Relaxed structures: In4SbBi3

In In4SbBi3, every In atom was replaced by Al or Tl. Each began in the structure of In4SbBi3, and the atoms and the lattice relaxed within its symmetry.

In4SbBi3 (P-43m), relaxed in rSCAN (VASP):
{"group": "P-43m", "cell": {"a": 6.716}, "sites": [["Bi", "3c", 0, 0.5, 0.5], ["In", "4e", 0.2466, 0.2466, 0.2466], ["Sb", "1a", 0, 0, 0]]}

In4SbBi3 (P-43m), relaxed in HSE06 (our DFT code):
{"group": "P-43m", "cell": {"a": 6.696}, "sites": [["Bi", "3c", 0, 0.5, 0.5], ["In", "4e", 0.2467, 0.2467, 0.2467], ["Sb", "1a", 0, 0, 0]]}

In4SbBi3 (P-43m), relaxed in HSE12s (our DFT code):
{"group": "P-43m", "cell": {"a": 6.689}, "sites": [["Bi", "3c", 0, 0.5, 0.5], ["In", "4e", 0.2467, 0.2467, 0.2467], ["Sb", "1a", 0, 0, 0]]}

In4SbBi3 (P-43m), relaxed in AM05 (SIESTA):
{"group": "P-43m", "cell": {"a": 6.724}, "sites": [["Bi", "3c", 0, 0.5, 0.5], ["In", "4e", 0.2466, 0.2466, 0.2466], ["Sb", "1a", 0, 0, 0]]}

Al4SbBi3 (P-43m), relaxed in PBEsol (our DFT code):
{"group": "P-43m", "cell": {"a": 6.3}, "sites": [["Al", "4e", 0.2465, 0.2465, 0.2465], ["Bi", "3c", 0, 0.5, 0.5], ["Sb", "1a", 0, 0, 0]]}

Al4SbBi3 (P-43m), relaxed in LDA (GPAW):
{"group": "P-43m", "cell": {"a": 6.238}, "sites": [["Al", "4e", 0.2466, 0.2466, 0.2466], ["Bi", "3c", 0, 0.5, 0.5], ["Sb", "1a", 0, 0, 0]]}

Al4SbBi3 (P-43m), relaxed in rSCAN (VASP):
{"group": "P-43m", "cell": {"a": 6.32}, "sites": [["Al", "4e", 0.2467, 0.2467, 0.2467], ["Bi", "3c", 0, 0.5, 0.5], ["Sb", "1a", 0, 0, 0]]}

Al4SbBi3 (P-43m), relaxed in HSE06 (our DFT code):
{"group": "P-43m", "cell": {"a": 6.304}, "sites": [["Al", "4e", 0.2467, 0.2467, 0.2467], ["Bi", "3c", 0, 0.5, 0.5], ["Sb", "1a", 0, 0, 0]]}

Al4SbBi3 (P-43m), relaxed in HSE12s (our DFT code):
{"group": "P-43m", "cell": {"a": 6.299}, "sites": [["Al", "4e", 0.2467, 0.2467, 0.2467], ["Bi", "3c", 0, 0.5, 0.5], ["Sb", "1a", 0, 0, 0]]}

Al4SbBi3 (P-43m), relaxed in AM05 (SIESTA):
{"group": "P-43m", "cell": {"a": 6.343}, "sites": [["Al", "4e", 0.2465, 0.2465, 0.2465], ["Bi", "3c", 0, 0.5, 0.5], ["Sb", "1a", 0, 0, 0]]}

Tl4SbBi3 (P-43m), relaxed in PBEsol (our DFT code):
{"group": "P-43m", "cell": {"a": 6.803}, "sites": [["Bi", "3c", 0, 0.5, 0.5], ["Sb", "1a", 0, 0, 0], ["Tl", "4e", 0.2463, 0.2463, 0.2463]]}

Tl4SbBi3 (P-43m), relaxed in LDA (GPAW):
{"group": "P-43m", "cell": {"a": 6.698}, "sites": [["Bi", "3c", 0, 0.5, 0.5], ["Sb", "1a", 0, 0, 0], ["Tl", "4e", 0.2462, 0.2462, 0.2462]]}

Tl4SbBi3 (P-43m), relaxed in rSCAN (VASP):
{"group": "P-43m", "cell": {"a": 6.87}, "sites": [["Bi", "3c", 0, 0.5, 0.5], ["Sb", "1a", 0, 0, 0], ["Tl", "4e", 0.2463, 0.2463, 0.2463]]}

Tl4SbBi3 (P-43m), relaxed in HSE06 (our DFT code):
{"group": "P-43m", "cell": {"a": 6.833}, "sites": [["Bi", "3c", 0, 0.5, 0.5], ["Sb", "1a", 0, 0, 0], ["Tl", "4e", 0.2465, 0.2465, 0.2465]]}

Tl4SbBi3 (P-43m), relaxed in HSE12s (our DFT code):
{"group": "P-43m", "cell": {"a": 6.825}, "sites": [["Bi", "3c", 0, 0.5, 0.5], ["Sb", "1a", 0, 0, 0], ["Tl", "4e", 0.2465, 0.2465, 0.2465]]}

Tl4SbBi3 (P-43m), relaxed in AM05 (SIESTA):
{"group": "P-43m", "cell": {"a": 6.875}, "sites": [["Bi", "3c", 0, 0.5, 0.5], ["Sb", "1a", 0, 0, 0], ["Tl", "4e", 0.2465, 0.2465, 0.2465]]}

Tl4SbBi3 (P-43m), held on the lattice of In4SbBi3, relaxed in r2SCAN (our DFT code):
{"group": "P-43m", "cell": {"a": 6.707}, "sites": [["Bi", "3c", 0, 0.5, 0.5], ["Sb", "1a", 0, 0, 0], ["Tl", "4e", 0.2464, 0.2464, 0.2464]]}

Tl4SbBi3 (P-43m), held on the lattice of In4SbBi3, relaxed in PBEsol (our DFT code):
{"group": "P-43m", "cell": {"a": 6.671}, "sites": [["Bi", "3c", 0, 0.5, 0.5], ["Sb", "1a", 0, 0, 0], ["Tl", "4e", 0.2462, 0.2462, 0.2462]]}

Tl4SbBi3 (P-43m), held on the lattice of In4SbBi3, relaxed in LDA (GPAW):
{"group": "P-43m", "cell": {"a": 6.578}, "sites": [["Bi", "3c", 0, 0.5, 0.5], ["Sb", "1a", 0, 0, 0], ["Tl", "4e", 0.2462, 0.2462, 0.2462]]}

Tl4SbBi3 (P-43m), held on the lattice of In4SbBi3, relaxed in rSCAN (VASP):
{"group": "P-43m", "cell": {"a": 6.717}, "sites": [["Bi", "3c", 0, 0.5, 0.5], ["Sb", "1a", 0, 0, 0], ["Tl", "4e", 0.2462, 0.2462, 0.2462]]}

Tl4SbBi3 (P-43m), held on the lattice of In4SbBi3, relaxed in HSE06 (our DFT code):
{"group": "P-43m", "cell": {"a": 6.697}, "sites": [["Bi", "3c", 0, 0.5, 0.5], ["Sb", "1a", 0, 0, 0], ["Tl", "4e", 0.2464, 0.2464, 0.2464]]}

Tl4SbBi3 (P-43m), held on the lattice of In4SbBi3, relaxed in HSE12s (our DFT code):
{"group": "P-43m", "cell": {"a": 6.69}, "sites": [["Bi", "3c", 0, 0.5, 0.5], ["Sb", "1a", 0, 0, 0], ["Tl", "4e", 0.2464, 0.2464, 0.2464]]}

Tl4SbBi3 (P-43m), held on the lattice of In4SbBi3, relaxed in AM05 (SIESTA):
{"group": "P-43m", "cell": {"a": 6.725}, "sites": [["Bi", "3c", 0, 0.5, 0.5], ["Sb", "1a", 0, 0, 0], ["Tl", "4e", 0.2464, 0.2464, 0.2464]]}
